K2ScSbTe3S (Pm)

K2ScSbTe3S was derived from K2ScSbTe4 (P2/m) by replacing 25% of the Te by S in an ordered pattern.

Method
r2SCAN: meta-GGA DFT (our DFT code), gave the structure
HSE06: hybrid DFT (our DFT code), at the r2SCAN geometry
PBEsol: plane-wave DFT (our DFT code), relaxed for itself

Computing times, on virtual CPUs of a shared AMD EPYC server
Method | k-points | One run
r2SCAN (our DFT code) | 4×6×3 | 84 s on 1 CPU
PBEsol (our DFT code) | 4×6×3 | 80 s on 1 CPU
r2SCAN+rVV10 (VASP) | 4×6×3 | not given
HLE17 (VASP) | 4×6×3 | not given
HSE06 (our DFT code) | 2×4×2 | 76 s on 1 CPU
One run is the wall time to compute the 8-atom cell from scratch, at fixed geometry with those k-points, plus any analysis of its bands, orbitals and charges, which differs between methods.

Spin-orbit coupling is left out of the properties listed below, though the crystal holds Sb and Te. The formation energy's elemental references include the S8 molecule.

Structure
{"space_group": "Pm (No. 6)", "abc_angstrom": [7.59, 4.234, 8.325], "angles": [90, 106.48, 90], "sites": [["K", "1a", 0.0115, 0, 0.994], ["K", "1b", 0.4712, 0.5, 0.9724], ["Sc", "1b", 0.0264, 0.5, 0.5332], ["Sb", "1a", 0.5102, 0, 0.4953], ["S", "1a", 0.1987, 0, 0.6862], ["Te", "1a", 0.7766, 0, 0.3056], ["Te", "1b", 0.2555, 0.5, 0.2958], ["Te", "1b", 0.7498, 0.5, 0.7174]]}

Properties
Property | Method and value
Band gap (eV) | r2SCAN gives 1.66, HSE06 gives 1.91, PBEsol gives 1.41
Formation energy (eV/atom) | r2SCAN gives −1.125, PBEsol gives −0.957
Volume per atom (Å³) | r2SCAN gives 32.07, PBEsol gives 30.88
Mean static permittivity | r2SCAN gives 21.1, PBEsol gives 21.6
Bulk modulus (GPa) | PBEsol gives 32

In r2SCAN the gap is nearly direct; the valence edge is mainly Te p.

Stability
At 0 K, r2SCAN finds no imaginary vibration at the zone centre. Its r2SCAN energy of mixing from K2ScSbTe4 and K2ScSbS4 in the P2/m structure is +26 meV/atom.